Relaxed structures: AgAlSTe

In AgAlSTe, one Te atom in 8 was replaced by Se, Br or I. All runs used one cell of 32 atoms, in which the atoms and the lattice relaxed.

Se substituting for Te in AgAlSTe (I212121), 1 in 8, relaxed in r2SCAN (VASP):
32
Lattice="-5.8729 -6.2413 0.0248 -5.8729 6.2413 -0.0248 -5.8729 0.0456 -11.0017" pbc="T T T"
S -13.203 -3.379 -10.951
S -10.296 0.371 -10.988
S -16.15 0.477 -10.96
S -13.234 2.854 -10.972
Ag -11.676 4.751 -9.986
Ag -11.661 -1.568 -9.812
Al -8.803 1.597 -9.789
Al -14.708 1.691 -9.692
Te -7.422 0.016 -8.263
Te -10.206 3.155 -8.264
Se -10.098 -3.086 -8.239
Te -13.295 0.053 -8.24
Al -8.835 -1.623 -6.811
Ag -5.788 1.637 -6.691
Al -8.803 4.713 -6.738
Ag -11.676 1.558 -6.542
S -7.33 3.447 -5.551
S -7.361 -2.786 -5.531
S -10.277 -0.408 -5.542
S -4.423 -0.303 -5.514
Ag -8.865 1.556 -4.498
Ag -8.813 -4.657 -4.403
Al -11.749 -1.582 -4.274
Al -5.916 -1.524 -4.3
Te -4.503 -3.093 -2.78
Te -13.13 0.011 -2.75
Te -7.327 0.011 -2.75
Te -4.503 3.115 -2.721
Al -5.877 -4.636 -1.202
Al -5.916 1.547 -1.201
Ag -2.94 -1.561 -1.073
Ag -8.865 -1.533 -1.003

Se substituting for Te in AgAlSTe (I212121), 1 in 8, relaxed in PBEsol (VASP):
32
Lattice="-5.8069 -6.1008 0.0198 -5.8069 6.1008 -0.0198 -5.8069 0.0356 -11.0902" pbc="T T T"
S -10.18 0.304 -11.07
S -15.967 0.404 -11.052
S -13.089 2.834 -11.064
S -13.05 -3.254 -11.044
Ag -11.551 4.627 -10.066
Ag -11.519 -1.546 -9.9
Al -8.697 1.554 -9.862
Al -14.543 1.642 -9.765
Se -10.028 -3.024 -8.308
Te -13.098 0.043 -8.309
Te -7.291 0.011 -8.326
Te -10.123 3.077 -8.328
Al -8.736 -1.589 -6.87
Al -8.697 4.6 -6.793
Ag -5.712 1.6 -6.735
Ag -11.551 1.527 -6.589
S -7.282 -2.781 -5.572
S -10.16 -0.351 -5.584
S -4.373 -0.251 -5.565
S -7.243 3.308 -5.592
Ag -8.764 1.522 -4.54
Ag -8.727 -4.56 -4.447
Al -11.618 -1.551 -4.301
Al -5.854 -1.49 -4.332
Te -4.414 -3.024 -2.81
Te -13.024 0.009 -2.773
Te -7.288 0.009 -2.773
Te -4.414 3.042 -2.736
Al -5.811 -4.532 -1.224
Al -5.854 1.508 -1.214
Ag -2.92 -1.523 -1.078
Ag -8.764 -1.504 -1.005

Br substituting for Te in AgAlSTe (I212121), 1 in 8, relaxed in r2SCAN (VASP):
32
Lattice="-5.9745 -6.3219 0.0157 -5.9745 6.3219 -0.0157 -5.9745 0.0299 -10.8838" pbc="T T T"
S -10.398 0.349 -10.863
S -13.395 2.932 -10.865
S -16.404 0.573 -10.779
Ag -12.803 -0.971 -10.605
Ag -11.709 4.768 -9.896
Al -8.883 1.579 -9.713
Al -14.773 1.64 -9.645
Br -10.084 -3.139 -8.155
Te -7.446 -0.033 -8.234
Te -10.246 3.183 -8.171
Te -13.42 0.078 -8.092
Al -8.799 -1.595 -6.681
Al -8.883 4.787 -6.629
Ag -11.709 1.599 -6.445
Ag -6.828 1.016 -5.721
S -7.42 -2.887 -5.46
S -10.429 -0.528 -5.546
S -4.424 -0.304 -5.463
S -7.438 3.518 -5.451
Ag -9.267 1.46 -4.37
Ag -8.877 -4.803 -4.314
Al -5.986 -1.511 -4.331
Al -11.899 -1.666 -4.24
Te -4.553 -3.061 -2.743
Te -13.196 0.007 -2.721
Te -7.408 0.007 -2.721
Te -4.553 3.075 -2.699
Al -5.925 -4.641 -1.187
Ag -2.902 -1.504 -1.112
Ag -9.267 -1.445 -1.071
Al -5.986 1.526 -1.111
S -7.438 -3.503 0.009

Br substituting for Te in AgAlSTe (I212121), 1 in 8, relaxed in PBEsol (VASP):
32
Lattice="-5.9103 -6.1681 0.019 -5.9103 6.1681 -0.019 -5.9103 0.0347 -10.9537" pbc="T T T"
S -10.295 0.279 -10.932
S -16.223 0.532 -10.869
S -13.246 2.952 -10.939
Ag -12.681 -0.863 -10.646
Ag -11.545 4.654 -9.99
Al -8.791 1.539 -9.779
Al -14.583 1.598 -9.713
Te -7.306 -0.028 -8.308
Br -9.988 -3.058 -8.206
Te -10.165 3.11 -8.225
Te -13.217 0.08 -8.122
Al -8.673 -1.546 -6.717
Al -8.791 4.681 -6.67
Ag -11.545 1.567 -6.46
Ag -6.771 0.915 -5.785
S -10.313 -0.479 -5.561
S -7.336 -2.9 -5.492
S -4.385 -0.227 -5.498
S -7.386 3.366 -5.471
Al -5.948 -1.46 -4.361
Ag -9.145 1.468 -4.424
Ag -8.787 -4.681 -4.346
Al -11.782 -1.639 -4.253
Te -4.486 -2.964 -2.769
Te -13.099 0.009 -2.738
Te -7.401 0.009 -2.738
Te -4.486 2.981 -2.708
Al -5.872 -4.511 -1.204
Ag -9.145 -1.451 -1.053
Ag -2.877 -1.47 -1.112
Al -5.948 1.477 -1.116
S -7.386 -3.348 -0.006

I substituting for Te in AgAlSTe (I212121), 1 in 8, relaxed in r2SCAN (VASP):
32
Lattice="-5.9559 -6.3283 -0.0121 -5.9559 6.3283 0.0121 -5.9559 -0.0219 -10.9797" pbc="T T T"
S -10.353 0.31 -10.951
S -16.352 0.423 -10.934
Ag -12.727 -1.043 -10.692
Ag -11.754 4.695 -9.938
Al -14.732 1.509 -9.796
Al -8.855 1.544 -9.779
Te -7.411 -0.047 -8.286
I -10.254 -3.181 -8.241
Te -13.367 0.014 -8.183
Te -10.217 3.148 -8.229
Al -8.776 -1.542 -6.673
Al -8.855 4.751 -6.679
Ag -11.754 1.601 -6.519
Ag -6.771 1.01 -5.777
S -7.398 -2.879 -5.493
S -10.396 -0.456 -5.536
S -4.397 -0.343 -5.519
S -7.401 3.515 -5.474
Ag -8.857 -4.828 -4.401
Al -5.939 -1.54 -4.354
Ag -9.158 1.493 -4.356
Al -11.866 -1.649 -4.275
Te -4.528 -3.084 -2.75
Te -13.185 -0.005 -2.745
Te -7.341 -0.005 -2.745
Te -4.528 3.073 -2.74
Al -5.91 -4.69 -1.227
Ag -9.158 -1.504 -1.133
Ag -2.901 -1.512 -1.1
Al -5.939 1.529 -1.135
S -7.401 -3.525 -0.016
S -7.398 2.868 0.003

I substituting for Te in AgAlSTe (I212121), 1 in 8, relaxed in PBEsol (VASP):
32
Lattice="-5.8923 -6.1731 -0.0035 -5.8923 6.1731 0.0035 -5.8923 -0.0063 -11.043" pbc="T T T"
S -10.245 0.252 -11.021
S -16.169 0.391 -11.024
S -13.207 2.877 -11.035
Ag -12.606 -0.914 -10.725
Ag -11.578 4.603 -10.033
Al -14.551 1.482 -9.855
Al -8.765 1.516 -9.839
Te -7.282 -0.04 -8.358
I -10.17 -3.091 -8.284
Te -10.146 3.082 -8.281
Te -13.174 0.03 -8.207
Al -8.659 -1.492 -6.71
Al -8.765 4.648 -6.722
Ag -11.578 1.56 -6.528
Ag -6.714 0.904 -5.839
S -7.314 -2.887 -5.53
S -10.277 -0.401 -5.541
S -4.353 -0.262 -5.544
S -7.336 3.365 -5.514
Ag -8.762 -4.688 -4.426
Al -5.907 -1.48 -4.385
Ag -9.032 1.521 -4.413
Al -11.751 -1.616 -4.286
Te -4.469 -2.982 -2.772
Te -13.096 -0.002 -2.761
Te -7.344 -0.002 -2.761
Te -4.47 2.979 -2.75
Al -5.858 -4.561 -1.239
Ag -9.032 -1.524 -1.108
Ag -2.87 -1.488 -1.099
Al -5.907 1.477 -1.137
S -7.336 -3.368 -0.008
